Relaxed structures: PtSn2

Films of PtSn2 were cut with (001), (010) or (100) faces. Each has the bulk's composition, and bare surfaces. The in-plane lattice was held at the bulk's, and all atoms relaxed.

PtSn2 (P21/c), relaxed in r2SCAN:
{"group": "P2_1/c", "cell": {"a": 6.918, "b": 6.608, "c": 6.905, "beta": 117.76}, "sites": [["Pt", "4e", 0.2303, 0.0041, 0.2116], ["Sn", "4e", 0.1509, 0.6353, 0.3193], ["Sn", "4e", 0.3592, 0.1334, 0.6279]]}

PtSn2 (P21/c), relaxed in PBEsol:
{"group": "P2_1/c", "cell": {"a": 6.905, "b": 6.571, "c": 6.863, "beta": 118.72}, "sites": [["Pt", "4e", 0.2253, 0.0054, 0.2033], ["Sn", "4e", 0.1492, 0.6345, 0.3085], ["Sn", "4e", 0.3625, 0.1355, 0.625]]}

The (001) surface of PtSn2 (P21/c), 12.0 Å film, relaxed in r2SCAN:
24
Lattice="6.9179 0 0 0 6.6085 0 0 0 23.5346" pbc="T T F"
Sn 1.919 4.578 7.092
Pt 6.459 5.696 7.138
Sn 0.713 1.433 7.178
Sn 5.5 3.272 7.542
Sn 4.05 6.575 7.784
Pt 3.025 2.377 8.084
Pt 0.659 3.265 9.718
Sn 6.59 5.714 9.772
Sn 3.246 4.113 10.122
Sn 1.774 0.954 10.424
Pt 4.221 6.524 10.579
Sn 5.44 2.325 11.039
Sn 1.167 4.284 12.496
Pt 2.387 0.085 12.956
Sn 4.833 5.654 13.11
Sn 3.361 2.496 13.413
Sn 0.018 0.894 13.763
Pt 5.948 3.343 13.816
Pt 3.583 4.232 15.45
Sn 2.557 0.033 15.75
Sn 1.108 3.337 15.993
Pt 0.149 0.912 16.396
Sn 4.689 2.031 16.443
Sn 5.894 5.175 16.357

The (001) surface of PtSn2 (P21/c), 12.0 Å film, relaxed in PBEsol:
24
Lattice="6.9049 0 0 0 6.571 0 0 0 23.5346" pbc="T T F"
Sn 0.727 1.346 7.246
Sn 1.896 4.435 7.187
Pt 6.448 5.589 7.18
Sn 5.48 3.18 7.6
Sn 4.034 6.432 7.782
Pt 3.035 2.253 8.223
Pt 0.67 3.236 9.698
Sn 6.559 5.665 9.81
Sn 3.236 4.089 10.183
Sn 1.735 0.931 10.472
Pt 4.19 6.508 10.572
Sn 5.458 2.296 11.039
Sn 1.137 4.275 12.496
Pt 2.405 0.063 12.963
Sn 4.86 5.64 13.063
Sn 3.358 2.482 13.352
Sn 0.036 0.906 13.725
Pt 5.925 3.335 13.836
Pt 3.56 4.318 15.311
Sn 2.561 0.139 15.753
Sn 1.115 3.391 15.935
Sn 4.699 2.136 16.348
Sn 5.868 5.225 16.288
Pt 0.147 0.982 16.354

The (010) surface of PtSn2 (P21/c), 13.1 Å film, relaxed in r2SCAN:
24
Lattice="6.9036 0.0634 0 -3.2803 6.091 0 0 0 24.6382" pbc="T T F"
Sn -1.516 5.129 6.622
Sn 2.991 2.361 6.672
Pt 0.703 1.292 7.473
Pt 2.966 4.839 7.544
Sn 5.088 1.017 8.215
Sn 0.553 3.855 8.238
Sn 1.706 0.935 9.867
Sn 3.932 3.96 9.862
Pt -0.503 4.689 10.612
Pt 4.173 1.444 10.692
Sn -0.292 2.188 11.551
Sn 1.939 5.218 11.559
Sn 3.159 2.22 13.087
Sn -1.512 5.187 13.08
Pt 0.721 1.412 13.947
Pt 2.949 4.72 14.026
Sn 5.157 0.967 14.772
Sn 0.481 3.928 14.776
Sn 1.636 0.985 16.423
Sn 4.005 3.887 16.4
Pt -0.486 4.807 17.094
Pt 4.155 1.323 17.165
Sn -0.461 2.329 17.966
Sn 1.936 5.16 18.016

The (010) surface of PtSn2 (P21/c), 13.1 Å film, relaxed in PBEsol:
24
Lattice="6.8631 -0.0009 0 -3.3174 6.0558 0 0 0 24.6382" pbc="T T F"
Sn 2.927 2.321 6.655
Sn -1.504 5.108 6.683
Pt 0.645 1.269 7.48
Pt 2.919 4.775 7.573
Sn 4.983 0.949 8.218
Sn 0.532 3.791 8.288
Sn 3.906 3.849 9.847
Sn 1.637 0.907 9.874
Pt -0.507 4.673 10.613
Pt 4.117 1.352 10.71
Sn -0.329 2.19 11.579
Sn 1.949 5.145 11.562
Sn 3.102 2.19 13.059
Sn -1.483 5.146 13.076
Pt 0.685 1.352 13.928
Pt 2.924 4.673 14.025
Sn 5.068 0.907 14.764
Sn 0.475 3.849 14.791
Sn 1.551 0.95 16.42
Sn 3.963 3.791 16.351
Pt -0.512 4.775 17.065
Pt 4.077 1.269 17.158
Sn -0.505 2.321 17.983
Sn 1.927 5.107 17.955

The (100) surface of PtSn2 (P21/c), 12.1 Å film, relaxed in r2SCAN:
24
Lattice="6.6085 0 0 0 6.9036 0 0 0 23.4444" pbc="T T F"
Sn 2.349 3.145 6.792
Sn 0.956 6.596 6.792
Pt 3.243 0.782 7.415
Pt 0.061 4.234 7.415
Sn 5.654 1.809 7.579
Sn 4.259 5.261 7.579
Sn 2.388 1.701 9.731
Sn 0.916 5.153 9.731
Pt 6.562 2.691 10.038
Pt 3.35 6.143 10.038
Sn 5.709 0.281 10.844
Sn 4.204 3.733 10.844
Sn 0.899 2.824 12.601
Sn 2.405 6.276 12.601
Pt 0.046 0.414 13.406
Pt 3.258 3.865 13.406
Sn 4.22 1.404 13.713
Sn 5.692 4.856 13.713
Sn 0.954 1.296 15.865
Sn 2.35 4.748 15.865
Pt 3.365 2.322 16.029
Pt 6.547 5.774 16.029
Sn 5.653 3.412 16.652
Sn 4.26 6.864 16.652

The (100) surface of PtSn2 (P21/c), 12.1 Å film, relaxed in PBEsol:
24
Lattice="6.571 0 0 0 6.8631 0 0 0 23.4444" pbc="T T F"
Sn 2.334 3.003 6.803
Sn 0.952 6.434 6.803
Pt 3.221 0.654 7.464
Pt 0.065 4.086 7.464
Sn 5.624 1.666 7.629
Sn 4.233 5.098 7.629
Sn 2.373 1.686 9.743
Sn 0.913 5.118 9.743
Pt 6.513 2.662 10.037
Pt 3.344 6.093 10.037
Sn 5.669 0.269 10.871
Sn 4.187 3.7 10.871
Sn 0.902 2.818 12.573
Sn 2.384 6.25 12.573
Pt 0.059 0.425 13.407
Pt 3.227 3.856 13.407
Sn 4.198 1.4 13.702
Sn 5.658 4.832 13.702
Sn 0.947 1.42 15.816
Sn 2.338 4.852 15.816
Pt 3.35 2.433 15.98
Pt 6.506 5.864 15.98
Sn 4.238 0.084 16.641
Sn 5.619 3.516 16.641
